Relaxed structures: CdSnO3

In CdSnO3, every Cd atom was replaced by Mg, Cu or Zn. Each began in the structure of CdSnO3, and the atoms and the lattice relaxed within its symmetry.

CdSnO3 (R32), relaxed in LDA (SIESTA):
{"group": "R32", "cell": {"a": 5.552, "c": 14.21}, "sites": [["Cd", "6c", 0, 0, 0.1145], ["O", "9d", 0, 0.678, 0], ["O", "9e", 0, 0.2731, 0.5], ["Sn", "6c", 0, 0, 0.3942]]}

MgSnO3 (R32), relaxed in PBEsol (our DFT code):
{"group": "R32", "cell": {"a": 5.257, "c": 14.184}, "sites": [["Mg", "6c", 0, 0, 0.1071], ["O", "9d", 0, 0.6965, 0], ["O", "9e", 0, 0.2961, 0.5], ["Sn", "6c", 0, 0, 0.3977]]}

MgSnO3 (R32), held on the lattice of CdSnO3, relaxed in PBEsol (our DFT code):
{"group": "R32", "cell": {"a": 5.567, "c": 14.394}, "sites": [["Mg", "6c", 0, 0, 0.11], ["O", "9d", 0, 0.6864, 0], ["O", "9e", 0, 0.2868, 0.5], ["Sn", "6c", 0, 0, 0.3972]]}
